Relaxed structures: Al2O3

The amount of Ge in Al2O3 was varied, by putting it in place of one Al atom (site 2 of 3) in cells of 40 and 10 atoms. In each cell the atoms and the lattice relaxed.

Ge substituting for Al (site 2 of 3) in Al2O3 (R-3), 6.25% Ge, spin-polarized, relaxed in PBE (VASP):
{"group": "R-3", "cell": {"a": 9.742, "c": 13.874}, "sites": [["Al", "3a", 0, 0, 0], ["Al", "6c", 0, 0, 0.3031], ["Al", "9d", 0, 0.5, 0.5], ["Al", "9e", 0, 0.5, 0], ["Al", "18f", 0.0027, 0.5008, 0.6896], ["Ge", "3b", 0, 0, 0.5], ["O", "18f", 0.0032, 0.3466, 0.4088], ["O", "18f", 0.0058, 0.8452, 0.3999], ["O", "18f", 0.0117, 0.8273, 0.7429], ["O", "18f", 0.0168, 0.1772, 0.9266]]}

Ge substituting for Al (site 2 of 3) in Al2O3 (R-3), 25% Ge, relaxed in PBE (VASP):
{"group": "R-3", "cell": {"a": 4.92, "c": 14.99}, "sites": [["Al", "3a", 0, 0, 0], ["Al", "6c", 0, 0, 0.3155], ["Ge", "3b", 0, 0, 0.5], ["O", "18f", 0.009, 0.3189, 0.6001]]}
